Relaxed structures: InSb

In InSb, one In atom in 12 (site 1 of 2) was replaced by Ta or Ir. All runs used one cell of 24 atoms, in which the atoms and the lattice relaxed.

Ir substituting for In (site 1 of 2) in InSb (Cmcm), 1 in 12, relaxed in PBEsol:
24
Lattice="5.9453 0.0031 -0.0272 -0.0032 -6.0728 0.182 -2.89 3.5516 -17.8615" pbc="T T T"
Sb 3.017 3.073 -16.646
In 0.043 -2.667 -16.26
In 3.026 -0.017 -16.21
Sb 0.054 0.376 -16.195
In 3.03 -3.075 -13.48
Sb 0.058 -2.646 -13.261
Sb 3.04 0.004 -13.215
In 0.069 0.417 -12.979
In 0.046 -2.279 -10.297
In 3.049 0.485 -10.319
Sb 3.021 -2.561 -10.173
Sb 0.079 0.766 -9.922
Sb 3.052 -3.474 -7.409
In 3.174 -0.456 -7.343
Sb 0.155 -0.797 -7.202
In 0.079 -3.805 -6.863
Ir 0.026 0.557 -4.897
Sb 2.632 0.552 -4.574
In 3.002 -2.543 -4.37
Sb -0.003 -2.063 -4.269
Sb -0.125 -5.274 -2.134
In 2.867 0.256 -1.632
In -0.039 -2.158 -1.276
Sb 2.932 -2.786 -1.2
